Crystal record: Ba2SnSi2O8 (P4bm)

Ba2SnSi2O8 was built from Ba2TiSi2O8 (P4bm) by replacing Ti by Sn.

We optimised the atoms and lattice with plane-wave LDA in VASP, keeping the symmetry. We then ran the hybrid HSE06 (VASP) on the result. For comparison we relaxed it with the machine-learned potential MACE-MPA-0.

Computing times, on virtual CPUs of a shared server
Method | k-points | One run
LDA (VASP) | 3×3×4 | 2.9 min on 6 CPUs
HSE06 (VASP) | 2×2×2 | 11 min on 12 CPUs
MACE-MPA-0 | n/a | 1 s on 1 CPU
One run is the wall time to compute the 26-atom cell from scratch, at fixed geometry with those k-points, plus any analysis of its bands, orbitals and charges, which differs between methods.

Method | Band gap (eV) | Formation energy (eV/atom) | Volume per atom (Å³) | Harmonic-mean electron mass (m_e)
LDA | 2.97 | −2.977 | 14.56 | 0.442
HSE06 | 4.78 | n/a | n/a | n/a
MACE-MPA-0 | n/a | −2.785 | 15.66 | n/a

In LDA the gap is indirect; the valence edge is mainly O p; the conduction edge is mainly Sn s, O s and O p. The force field rigid-ion Morse has no result, as it relaxes the crystal to another structure.

At 0 K, MACE-MPA-0 finds it unstable against strain.

data_Ba2SnSi2O8
_symmetry_space_group_name_H-M 'P4bm'
_symmetry_Int_Tables_number 100
_cell_length_a 8.509
_cell_length_b 8.509
_cell_length_c 5.229
_cell_angle_alpha 90
_cell_angle_beta 90
_cell_angle_gamma 90
loop_
_atom_site_label
_atom_site_fract_x
_atom_site_fract_y
_atom_site_fract_z
O1 0 0 0.1474
O2 0.0779 0.2089 0.653
O3 0 0.5 0.6368
O4 0.1248 0.3752 0.2105
Si1 0.127 0.373 0.5145
Sn1 0 0 0.5143
Ba1 0.3251 0.1749 0.9977

Ba has 8 O at 2.66 to 2.98 Å; Si has 4 O at 1.59 to 1.66 Å; Sn has 5 O at 1.92 to 2.03 Å.